Relaxed structures: LaLuAl2O6

Biaxial strain was applied to LaLuAl2O6 in the (001) plane. Positive strain is tensile. The atoms and the rest of the lattice relaxed, so that the only stress is the imposed one.

LaLuAl2O6 (I-42m), unstable to distortion according to a learned potential, relaxed in PBEsol (VASP):
{"group": "I-42m", "cell": {"a": 5.23, "c": 7.504}, "sites": [["Al", "4d", 0, 0.5, 0.25], ["La", "2b", 0, 0, 0.5], ["Lu", "2a", 0, 0, 0], ["O", "4c", 0, 0.5, 0], ["O", "8i", 0.1936, 0.1936, 0.7677]]}

LaLuAl2O6 (I-42m), -2% biaxial strain in the (001) plane, relaxed in PBEsol (VASP):
{"group": "I-42m", "cell": {"a": 5.125, "c": 7.62}, "sites": [["Al", "4d", 0, 0.5, 0.25], ["La", "2b", 0, 0, 0.5], ["Lu", "2a", 0, 0, 0], ["O", "4c", 0, 0.5, 0], ["O", "8i", 0.1931, 0.1931, 0.7684]]}

LaLuAl2O6 (I-42m), -1% biaxial strain in the (001) plane, relaxed in PBEsol (VASP):
{"group": "I-42m", "cell": {"a": 5.178, "c": 7.56}, "sites": [["Al", "4d", 0, 0.5, 0.25], ["La", "2b", 0, 0, 0.5], ["Lu", "2a", 0, 0, 0], ["O", "4c", 0, 0.5, 0], ["O", "8i", 0.1935, 0.1935, 0.768]]}

LaLuAl2O6 (I-42m), +1% biaxial strain in the (001) plane, relaxed in PBEsol (VASP):
{"group": "I-42m", "cell": {"a": 5.282, "c": 7.451}, "sites": [["Al", "4d", 0, 0.5, 0.25], ["La", "2b", 0, 0, 0.5], ["Lu", "2a", 0, 0, 0], ["O", "4c", 0, 0.5, 0], ["O", "8i", 0.1936, 0.1936, 0.7674]]}

LaLuAl2O6 (I-42m), +2% biaxial strain in the (001) plane, relaxed in PBEsol (VASP):
{"group": "I-42m", "cell": {"a": 5.335, "c": 7.402}, "sites": [["Al", "4d", 0, 0.5, 0.25], ["La", "2b", 0, 0, 0.5], ["Lu", "2a", 0, 0, 0], ["O", "4c", 0, 0.5, 0], ["O", "8i", 0.1934, 0.1934, 0.7673]]}

LaLuAl2O6 (I-42m), +2% biaxial strain in the (001) plane, other dimensions held, relaxed in PBEsol (VASP):
{"group": "I-42m", "cell": {"a": 5.335, "c": 7.504}, "sites": [["Al", "4d", 0, 0.5, 0.25], ["La", "2b", 0, 0, 0.5], ["Lu", "2a", 0, 0, 0], ["O", "4c", 0, 0.5, 0], ["O", "8i", 0.1925, 0.1925, 0.7676]]}
